Relaxed structures: DyTl3

In DyTl3, one Tl atom in 24 was replaced by Zn or Cd. All runs used one cell of 32 atoms, in which the atoms and the lattice relaxed.

DyTl3 (Pm-3m), spin-polarized, relaxed in PBEsol:
{"group": "Pm-3m", "cell": {"a": 4.692}, "sites": [["Dy", "1a", 0, 0, 0], ["Tl", "3c", 0, 0.5, 0.5]]}

Zn substituting for Tl in DyTl3 (Pm-3m), 1 in 24, spin-polarized, relaxed in PBEsol:
{"group": "P4/mmm", "cell": {"a": 9.358, "c": 9.347}, "sites": [["Dy", "4j", 0.2486, 0.2486, 0], ["Dy", "4k", 0.2485, 0.2485, 0.5], ["Tl", "1b", 0, 0, 0.5], ["Tl", "1c", 0.5, 0.5, 0], ["Tl", "1d", 0.5, 0.5, 0.5], ["Tl", "2e", 0, 0.5, 0.5], ["Tl", "2f", 0, 0.5, 0], ["Tl", "8s", 0, 0.2443, 0.2444], ["Tl", "8t", 0.2488, 0.5, 0.2508], ["Zn", "1a", 0, 0, 0]]}

Cd substituting for Tl in DyTl3 (Pm-3m), 1 in 24, spin-polarized, relaxed in PBEsol:
{"group": "P4/mmm", "cell": {"a": 9.378, "c": 9.343}, "sites": [["Cd", "1a", 0, 0, 0], ["Dy", "4j", 0.2516, 0.2516, 0], ["Dy", "4k", 0.2487, 0.2487, 0.5], ["Tl", "1b", 0, 0, 0.5], ["Tl", "1c", 0.5, 0.5, 0], ["Tl", "1d", 0.5, 0.5, 0.5], ["Tl", "2e", 0, 0.5, 0.5], ["Tl", "2f", 0, 0.5, 0], ["Tl", "8s", 0, 0.2465, 0.2454], ["Tl", "8t", 0.2491, 0.5, 0.2508]]}
